Relaxed structures: NbWS4

Sheets with different numbers of (001) layers were taken from layered NbWS4, stacked as in the bulk. Indices refer to the conventional cell of the ordered crystal (Pm). On the hexagonal axes of the simpler crystal in which Nb and W aren't told apart, (001) is of the type {0001}. Each sheet stands free in vacuum, and its atoms and in-plane lattice relaxed.

A sheet of NbWS4 (Pm), 4 layers, relaxed in PBE+D3(BJ):
24
Lattice="3.2349 0 0 0 5.617 0 0 0 33.8046" pbc="T T F"
S 1.617 0.972 6.457
S 0 3.721 6.494
Nb 0 0.034 8.041
W 1.617 2.791 8.045
S 1.617 0.968 9.618
S 0 3.726 9.581
S 1.617 2.85 12.374
S 0 5.602 12.41
Nb 0 1.913 13.948
W 1.617 4.671 13.95
S 1.617 2.849 15.53
S 0 5.605 15.491
S 0 1.865 18.312
S 1.617 4.729 18.276
Nb 0 3.792 19.848
W 1.617 0.933 19.851
S 0 1.866 21.393
S 1.617 4.728 21.432
S 1.617 0.987 24.181
S 0 3.743 24.218
Nb 0 0.054 25.754
W 1.617 2.807 25.753
S 1.617 0.99 27.346
S 0 3.74 27.305
